Tetragonal MoTaW2 from first principles

This crystal was derived from TiTaW2 (P4/mmm; itself made from W by substitution) by replacing Ti by Mo.

How was it computed?
PBEsol: plane-wave DFT (VASP), gave the structure
SevenNet-0: machine-learned potential, relaxed for itself

Computing times, on virtual CPUs of a shared server
Method | k-points | One run
PBEsol (VASP) | 9×9×13 | 64 s on 1 CPU
MS2 (VASP) | 9×9×13 | 82 s on 1 CPU
SevenNet-0 | n/a | under 1 s on 1 CPU
One run is the wall time to compute the 4-atom cell from scratch, at fixed geometry with those k-points, plus any analysis of its bands, orbitals and charges, which differs between methods.

The plasma energy is the unscreened one, from the bands' slopes on the Fermi surface, which was sampled on a fine grid of its own, and not on the k-mesh. It is not the plasmon's energy, which is shifted by transitions between bands. Among metals that have been measured, Drude fits to optical data mostly come within 10% of such values for simple and noble metals. They are up to about 40% lower for transition metals and their compounds, and lower still for strongly correlated ones. The mean over directions is a root mean square. Spin-orbit coupling can matter with Ta and W: in tests on metals with 5d elements, it lowered the plasma energy by 5% typically and 17% at most. The product ρλ of resistivity and mean free path follows from the Fermi surface alone, which was sampled on a fine grid of its own, and not on the k-mesh. It assumes one mean free path λ for all electrons, and gives neither ρ nor λ by itself. The smaller it is, the less resistivity a thin film's or wire's surfaces add. As a guide to real films it is rough: among metals that have been measured, fits to resistivity against thickness match it for some, and are larger for most, at times tenfold. The mean over directions is a harmonic one. Spin-orbit coupling can matter with Ta and W: in tests on W and Pt, it raised ρλ by 10 to 25%.

Where are the atoms?
data_MoTaW2
_symmetry_space_group_name_H-M 'P4/mmm'
_symmetry_Int_Tables_number 123
_cell_length_a 4.49
_cell_length_b 4.49
_cell_length_c 3.178
_cell_angle_alpha 90
_cell_angle_beta 90
_cell_angle_gamma 90
loop_
_atom_site_label
_atom_site_fract_x
_atom_site_fract_y
_atom_site_fract_z
Mo1 0 0 0
Ta1 0.5 0.5 0
W1 0 0.5 0.5

What does the calculation predict?
Method | Formation energy (eV/atom) | Volume per atom (Å³) | Drude plasma energy (mean over directions), in eV | Resistivity times mean free path, ρλ (mean over directions), in 10⁻¹⁶ Ω m²
PBEsol | −0.080 | 16.02 | 6.98 | 9.91
SevenNet-0 | −0.172 | 16.49 | n/a | n/a

It has no band gap in PBEsol, and the states at the Fermi level are mainly W d and Mo d.

What is known of its stability?
At 0 K, PBEsol finds no imaginary vibration at the zone centre.